Tetragonal Mg2Zr3Cu from first principles

Mg2Zr3Cu was modelled from Mg2Sc3Cu (P4/mmm) by replacing Sc by Zr.

Method
The geometry is from r2SCAN (our DFT code, 500 eV cutoff) under symmetry constraints. Values from PBEsol (our DFT code) follow a separate relaxation.

Computing times, on virtual CPUs of a shared AMD EPYC server
Method | k-points | One run
r2SCAN (our DFT code) | 11×11×3 | 32 s on 1 CPU
PBEsol (our DFT code) | 11×11×3 | 20 s on 1 CPU
r2SCAN+SOC (our DFT code) | 11×11×3 | 54 s on 1 CPU
MS-PBEl (VASP) | 11×11×3 | not given
HSE06 (our DFT code) | 9×9×3 | 32 s on 4 CPUs
One run is the wall time to compute the 6-atom cell from scratch, at fixed geometry with those k-points, plus any analysis of its bands, orbitals and charges, which differs between methods.

The plasma energy is the unscreened one, from the bands' slopes on the Fermi surface, which was sampled on a fine grid of its own, and not on the k-mesh. It is not the plasmon's energy, which is shifted by transitions between bands. Among metals that have been measured, Drude fits to optical data mostly come within 10% of such values for simple and noble metals. They are up to about 40% lower for transition metals and their compounds, and lower still for strongly correlated ones. The mean over directions is a root mean square, and can be far from the value in any one direction: here the values in the basal plane and along c differ by a factor of up to 2.6. The product ρλ of resistivity and mean free path follows from the Fermi surface alone, which was sampled on a fine grid of its own, and not on the k-mesh. It assumes one mean free path λ for all electrons, and gives neither ρ nor λ by itself. The smaller it is, the less resistivity a thin film's or wire's surfaces add. As a guide to real films it is rough: among metals that have been measured, fits to resistivity against thickness match it for some, and are larger for most, at times tenfold. The mean over directions is a harmonic one, and can be far from the value in any one direction: here the values in the basal plane and along c differ by a factor of up to 6.1.

Properties
Formation energy (eV/atom): r2SCAN gives 0.030, PBEsol gives 0.023
Volume per atom (Å³): r2SCAN gives 20.51, PBEsol gives 19.87
Drude plasma energy (mean over directions), in eV: r2SCAN gives 4.29, PBEsol gives 4.39
Resistivity times mean free path, ρλ (mean over directions), in 10⁻¹⁶ Ω m²: r2SCAN gives 10.8, PBEsol gives 10.2

It has no band gap in r2SCAN, and the states at the Fermi level are mainly Zr d. It has none in HSE06 either.

Stability
At 0 K, PBEsol finds it unstable against strain. In r2SCAN it is unstable against its elements.

Structure
The crystal is tetragonal, P4/mmm (No. 123), with a = 3.071 Å, c = 13.044 Å. Its sites are Mg 2h (1/2, 1/2, 0.1786); Zr 1a (0, 0, 0), 2g (0, 0, 0.3612); Cu 1d (1/2, 1/2, 1/2).